Crystal record: Sn4Ge8Se3STe8 (P3m1)

Sn4Ge8Se3STe8 was modelled from SnGe2SeTe2 (P3m1; itself made from GeTe by substitution) by replacing 25% of the Se by S in an ordered pattern.

How was it computed?
VASP relaxed the cell in PBE, with PBE PAW potentials (S, Ge_d, Se, Sn_d, Te), a 500 eV cutoff, Gaussian smearing of 0.02 eV. A copy was also relaxed with the machine-learned potential PET-MAD-S 1.6.

Computing times, on virtual CPUs of a shared server
Method | k-points | Work | Runs | Total CPU time
PBE (VASP) | 3×3×2 | 5 cells of 24 atoms, relaxed | 41 | 7.1 h
PBE0 (VASP) | 2×2×1 | 5 cells of 24 atoms, fixed geometry | 5 | 46 min
PET-MAD-S 1.6 | n/a | 5 cells of 24 atoms, relaxed, some with phonons and elastic constants | 134 | 1 min
This crystal was computed as one of a series. A total includes any relaxation, mostly from another method's geometry, and further runs for band edges, spin states, other properties or references, whose cells and meshes can differ.

Spin-orbit coupling is left out of the properties listed below, though the crystal holds Te. The formation energy's elemental references include the S8 molecule.

Where are the atoms?
Trigonal, P3m1 (No. 156), with a = 8.452 Å, c = 10.957 Å
Ge 3d (0.1674, 0.3349, 0.6570), 1c (2/3, 1/3, 0.6554), 1a (0, 0, 0.3253), 3d (0.5016, 0.0032, 0.3236)
S 1a (0, 0, 0.8473)
Se 3d (0.0008, 0.5004, 0.8371)
Sn 3d (0.3244, 0.1622, 0.9689), 1b (1/3, 2/3, 0.9713)
Te 3d (0.3331, 0.1666, 0.5206), 1b (1/3, 2/3, 0.5223), 3d (0.1665, 0.3331, 0.1899), 1c (2/3, 1/3, 0.1873)

What does the calculation predict?
Band gap (eV): PBE gives 0.52
Formation energy (eV/atom): PBE gives −0.197, PET-MAD-S 1.6 gives −0.158
Volume per atom (Å³): PBE gives 28.24, PET-MAD-S 1.6 gives 28.08
Bulk modulus (GPa): PET-MAD-S 1.6 gives 28
Harmonic-mean electron mass (m_e): PBE gives 0.310

In PBE the gap is direct in this ordered cell.

What is known of its stability?
At 0 K, PET-MAD-S 1.6 finds no imaginary vibration at the zone centre.